Relaxed structures: Tl3ClBr2

In Tl3ClBr2, every Cl atom was replaced by F or I. Each began in the structure of Tl3ClBr2, and the atoms and the lattice relaxed within its symmetry.

Tl3ClBr2 (Immm), relaxed in r2SCAN (our DFT code):
{"group": "Immm", "cell": {"a": 4.668, "b": 6.61, "c": 13.988}, "sites": [["Br", "4j", 0, 0.5, 0.3305], ["Cl", "2d", 0, 0.5, 0], ["Tl", "2a", 0, 0, 0], ["Tl", "4i", 0, 0, 0.3415]]}

Tl3ClBr2 (Immm), relaxed in LDA (GPAW):
{"group": "Immm", "cell": {"a": 4.487, "b": 6.346, "c": 13.416}, "sites": [["Br", "4j", 0, 0.5, 0.3299], ["Cl", "2d", 0, 0.5, 0], ["Tl", "2a", 0, 0, 0], ["Tl", "4i", 0, 0, 0.3415]]}

Tl3ClBr2 (Immm), relaxed in BEEF-vdW (VASP):
{"group": "Immm", "cell": {"a": 4.811, "b": 6.828, "c": 14.464}, "sites": [["Br", "4j", 0, 0.5, 0.3316], ["Cl", "2d", 0, 0.5, 0], ["Tl", "2a", 0, 0, 0], ["Tl", "4i", 0, 0, 0.3405]]}

Tl3FBr2 (Immm), unstable to distortion according to a learned potential, relaxed in PBEsol (our DFT code):
{"group": "Immm", "cell": {"a": 4.284, "b": 6.298, "c": 13.27}, "sites": [["Br", "4j", 0, 0.5, 0.3184], ["F", "2d", 0, 0.5, 0], ["Tl", "2a", 0, 0, 0], ["Tl", "4i", 0, 0, 0.3687]]}

Tl3FBr2 (Immm), unstable to distortion according to a learned potential, relaxed in LDA (GPAW):
{"group": "Immm", "cell": {"a": 4.2, "b": 6.114, "c": 12.961}, "sites": [["Br", "4j", 0, 0.5, 0.316], ["F", "2d", 0, 0.5, 0], ["Tl", "2a", 0, 0, 0], ["Tl", "4i", 0, 0, 0.3707]]}

Tl3IBr2 (Immm), relaxed in PBEsol (our DFT code):
{"group": "Immm", "cell": {"a": 4.709, "b": 6.698, "c": 14.131}, "sites": [["Br", "4j", 0, 0.5, 0.3368], ["I", "2d", 0, 0.5, 0], ["Tl", "2a", 0, 0, 0], ["Tl", "4i", 0, 0, 0.3228]]}

Tl3IBr2 (Immm), relaxed in LDA (GPAW):
{"group": "Immm", "cell": {"a": 4.613, "b": 6.55, "c": 13.801}, "sites": [["Br", "4j", 0, 0.5, 0.3374], ["I", "2d", 0, 0.5, 0], ["Tl", "2a", 0, 0, 0], ["Tl", "4i", 0, 0, 0.3223]]}

Tl3IBr2 (Immm), relaxed in BEEF-vdW (VASP):
{"group": "Immm", "cell": {"a": 4.955, "b": 7.058, "c": 14.908}, "sites": [["Br", "4j", 0, 0.5, 0.3354], ["I", "2d", 0, 0.5, 0], ["Tl", "2a", 0, 0, 0], ["Tl", "4i", 0, 0, 0.3231]]}
